Computed properties of LiAgFeNi3O8 (R3m)

This crystal was built from Li2FeNi3O8 (R-3m) by replacing 50% of the Li by Ag in an ordered pattern.

We optimised the atoms and lattice with plane-wave PBEsol in Quantum ESPRESSO, keeping the symmetry. We then ran PBE+U (VASP; U = 5.3 eV on Fe d, U = 6.2 eV on Ni d) on the result. For comparison we relaxed it with the machine-learned potential MACE-MPA-0.

Computing times, on virtual CPUs of a shared server
Method | k-points | One run
PBEsol (Quantum ESPRESSO) | 7×7×7 | 5.1 min on 16 CPUs
PBE+U (VASP) | 7×7×7 | not given
MACE-MPA-0 | n/a | under 1 s on 1 CPU
One run is the wall time to compute the 14-atom cell from scratch, at fixed geometry with those k-points, plus any analysis of its bands, orbitals and charges, which differs between methods.

The density of states is a broadened average over interpolated bands, and can be 20% or more from the value at the Fermi level itself. PBEsol often misses the gap of magnetic compounds like this one. The spins were started parallel, and another order may lie lower.

data_LiAgFeNi3O8
_symmetry_space_group_name_H-M 'R3m'
_symmetry_Int_Tables_number 160
_cell_length_a 5.843
_cell_length_b 5.843
_cell_length_c 14.06
_cell_angle_alpha 90
_cell_angle_beta 90
_cell_angle_gamma 120
loop_
_atom_site_label
_atom_site_fract_x
_atom_site_fract_y
_atom_site_fract_z
Ag1 0 0 0.8779
Li1 0 0 0.1246
O1 0 0 0.7299
O2 0.059 0.5295 0.2556
O3 0.1899 0.3797 0.0796
O4 0 0 0.2646
Fe1 0 0 0.4981
Ni1 0.1656 0.3312 0.3332

Property | PBEsol | PBE+U | MACE-MPA-0
Formation energy (eV/atom) | −1.012 | n/a | n/a
Spin moment per atom (μB) | 0.01 | 0.43 | n/a
Volume per atom (Å³) | 9.90 | n/a | 10.82
Density of states within 0.4 eV of E_F (states/eV per atom) | 0.49 | 0.46 | n/a

It has no band gap in PBEsol, and the states at the Fermi level are mainly Ni d, O p and Fe d.

At 0 K, MACE-MPA-0 finds it unstable, with imaginary vibration at the zone centre (down to 133i cm⁻¹).